Crystal record: PdPt2Ni12 (C2/m)

PdPt2Ni12 was derived from PdNi4 (R-3m; itself made from Ni by substitution) by replacing 66.7% of the Pd by Pt in an ordered pattern.

How was it computed?
The geometry is from PBE (our DFT code, 420 eV cutoff) under symmetry constraints. Single-point runs followed with r2SCAN (VASP). Values from the machine-learned potential MACE-MPA-0 follow a separate relaxation.

Computing times, on virtual CPUs of a shared Intel Xeon (Granite Rapids) server
Method | k-points | One run
PBE (our DFT code) | 8×8×3 | 2.3 min on 8 CPUs
r2SCAN (VASP) | 8×8×3 | not given
MACE-MPA-0 | n/a | under 1 s on 1 CPU
One run is the wall time to compute the 15-atom cell from scratch, at fixed geometry with those k-points, plus any analysis of its bands, orbitals and charges, which differs between methods.

The density of states is a broadened average over interpolated bands, and can be 20% or more from the value at the Fermi level itself. The spins were started parallel, and another order may lie lower.

Where are the atoms?
{"space_group": "C2/m (No. 12)", "abc_angstrom": [4.508, 7.811, 10.413], "angles": [90, 98.27, 90], "sites": [["Ni", "8j", 0.4035, 0.3323, 0.2138], ["Ni", "4i", 0.4068, 0, 0.2138], ["Ni", "4i", 0.1982, 0, 0.5957], ["Ni", "8j", 0.3011, 0.1664, 0.404], ["Pt", "4g", 0, 0.3333, 0], ["Pd", "2a", 0, 0, 0]]}

What does the calculation predict?
Property | PBE | MACE-MPA-0 | r2SCAN
Formation energy (eV/atom) | 0.041 | 0.042 | n/a
Spin moment per atom (μB) | 0.59 | n/a | 0.67
Volume per atom (Å³) | 12.09 | 12.11 | n/a
Bulk modulus (GPa) | n/a | 211 | n/a
Density of states within 0.4 eV of E_F (states/eV per atom) | 1.51 | n/a | 1.04

It has no band gap in PBE, and the states at the Fermi level are mainly Ni d.

What is known of its stability?
At 0 K, MACE-MPA-0 finds no imaginary vibration in a supercell of 60 atoms. In PBE it is unstable against its elements.